Relaxed structures: Bi2Sb2S3Se3

In Bi2Sb2S3Se3 at 1 GPa, every Bi atom was replaced by Sc, As or In. Each began in the structure of Bi2Sb2S3Se3, and the atoms and the lattice relaxed at 1 GPa within its symmetry.

Bi2Sb2S3Se3 (R3m), at 1 GPa, relaxed in optB88-vdW (CP2K):
{"group": "R3m", "cell": {"a": 4.094, "c": 55.592}, "sites": [["Bi", "3a", 0, 0, 0.2002], ["Bi", "3a", 0, 0, 0.7028], ["S", "3a", 0, 0, 0.1049], ["S", "3a", 0, 0, 0.3958], ["S", "3a", 0, 0, 0.6072], ["Sb", "3a", 0, 0, 0.299], ["Sb", "3a", 0, 0, 0.7964], ["Se", "3a", 0, 0, 0.4973], ["Se", "3a", 0, 0, 0.8965], ["Se", "3a", 0, 0, 0.9998]]}

Sc2Sb2S3Se3 (R3m), at 1 GPa, relaxed in PBE+D3(BJ) (VASP):
{"group": "R3m", "cell": {"a": 3.829, "c": 54.121}, "sites": [["S", "3a", 0, 0, 0.1052], ["S", "3a", 0, 0, 0.3903], ["S", "3a", 0, 0, 0.6071], ["Sb", "3a", 0, 0, 0.2999], ["Sb", "3a", 0, 0, 0.7979], ["Sc", "3a", 0, 0, 0.1999], ["Sc", "3a", 0, 0, 0.7021], ["Se", "3a", 0, 0, 0.0037], ["Se", "3a", 0, 0, 0.5018], ["Se", "3a", 0, 0, 0.892]]}

Sc2Sb2S3Se3 (R3m), at 1 GPa, relaxed in optB88-vdW (CP2K):
{"group": "R3m", "cell": {"a": 3.895, "c": 55.133}, "sites": [["S", "3a", 0, 0, 0.1049], ["S", "3a", 0, 0, 0.3898], ["S", "3a", 0, 0, 0.6072], ["Sb", "3a", 0, 0, 0.3001], ["Sb", "3a", 0, 0, 0.7977], ["Sc", "3a", 0, 0, 0.1997], ["Sc", "3a", 0, 0, 0.7024], ["Se", "3a", 0, 0, 0.0046], ["Se", "3a", 0, 0, 0.5024], ["Se", "3a", 0, 0, 0.8912]]}

As2Sb2S3Se3 (R3m), at 1 GPa, relaxed in PBE+D3(BJ) (VASP):
{"group": "R3m", "cell": {"a": 3.802, "c": 53.677}, "sites": [["As", "3a", 0, 0, 0.1998], ["As", "3a", 0, 0, 0.7021], ["S", "3a", 0, 0, 0.104], ["S", "3a", 0, 0, 0.3921], ["S", "3a", 0, 0, 0.6058], ["Sb", "3a", 0, 0, 0.3004], ["Sb", "3a", 0, 0, 0.7983], ["Se", "3a", 0, 0, 0.0032], ["Se", "3a", 0, 0, 0.501], ["Se", "3a", 0, 0, 0.8933]]}

As2Sb2S3Se3 (R3m), at 1 GPa, relaxed in optB88-vdW (CP2K):
{"group": "R3m", "cell": {"a": 3.895, "c": 54.619}, "sites": [["As", "3a", 0, 0, 0.2975], ["As", "3a", 0, 0, 0.8002], ["S", "3a", 0, 0, 0.3939], ["S", "3a", 0, 0, 0.6076], ["S", "3a", 0, 0, 0.8963], ["Sb", "3a", 0, 0, 0.2022], ["Sb", "3a", 0, 0, 0.6995], ["Se", "3a", 0, 0, 0.107], ["Se", "3a", 0, 0, 0.4992], ["Se", "3a", 0, 0, 0.9965]]}

In2Sb2S3Se3 (R3m), at 1 GPa, relaxed in PBE+D3(BJ) (VASP):
{"group": "R3m", "cell": {"a": 3.926, "c": 53.361}, "sites": [["In", "3a", 0, 0, 0.2972], ["In", "3a", 0, 0, 0.7997], ["S", "3a", 0, 0, 0.3925], ["S", "3a", 0, 0, 0.6083], ["S", "3a", 0, 0, 0.8949], ["Sb", "3a", 0, 0, 0.2024], ["Sb", "3a", 0, 0, 0.7], ["Se", "3a", 0, 0, 0.1073], ["Se", "3a", 0, 0, 0.5], ["Se", "3a", 0, 0, 0.9977]]}

In2Sb2S3Se3 (R3m), at 1 GPa, relaxed in optB88-vdW (CP2K):
{"group": "R3m", "cell": {"a": 3.998, "c": 54.389}, "sites": [["In", "3a", 0, 0, 0.2003], ["In", "3a", 0, 0, 0.7031], ["S", "3a", 0, 0, 0.1046], ["S", "3a", 0, 0, 0.3916], ["S", "3a", 0, 0, 0.6074], ["Sb", "3a", 0, 0, 0.3001], ["Sb", "3a", 0, 0, 0.7973], ["Se", "3a", 0, 0, 0.0029], ["Se", "3a", 0, 0, 0.5002], ["Se", "3a", 0, 0, 0.8923]]}
